Crystal record: La4Ir3Ge (Pmm2)

The starting structure is a calculated one from the Alexandria database (agm006102666).

VASP relaxed the cell in r2SCAN, with PBE PAW potentials (Ge_d, La, Ir), a 500 eV cutoff, Gaussian smearing of 0.1 eV. A copy was also relaxed with PBEsol (GPAW) and the machine-learned potential MACE-MPA-0.

Computing times, on virtual CPUs of a shared Intel Xeon server
Method | k-points | One run
r2SCAN (VASP) | 9×9×4 | not given
PBEsol (GPAW) | 9×9×4 | 21 min on 8 CPUs
MS-PBEl (VASP) | 9×9×4 | not given
MACE-MPA-0 | n/a | under 1 s on 1 CPU
One run is the wall time to compute the 8-atom cell from scratch, at fixed geometry with those k-points, plus any analysis of its bands, orbitals and charges, which differs between methods.

The density of states is a broadened average over interpolated bands, and can be 20% or more from the value at the Fermi level itself.

The crystal is orthorhombic (Pmm2). Its primitive cell in POSCAR format:
La4Ir3Ge
1.0
4.2007 0 0
0 4.3601 0
0 0 10.8116
Ge La Ir
1 4 3
Direct
0.5 0.5 0.0793
0 0 0.999
0 0.5 0.2909
0.5 0 0.5012
0.5 0.5 0.7738
0 0 0.7339
0 0.5 0.5568
0.5 0 0.2098

Formation energy (eV/atom): r2SCAN gives −0.835, PBEsol gives −0.659, MACE-MPA-0 gives −0.751
Volume per atom (Å³): r2SCAN gives 24.75, PBEsol gives 23.88, MACE-MPA-0 gives 24.84
Bulk modulus (GPa): MACE-MPA-0 gives 76
Density of states at E_F (states/eV per atom): r2SCAN gives 0.56, PBEsol gives 0.59

It has no band gap in r2SCAN.

At 0 K, MACE-MPA-0 finds a vibration that is very soft or unstable.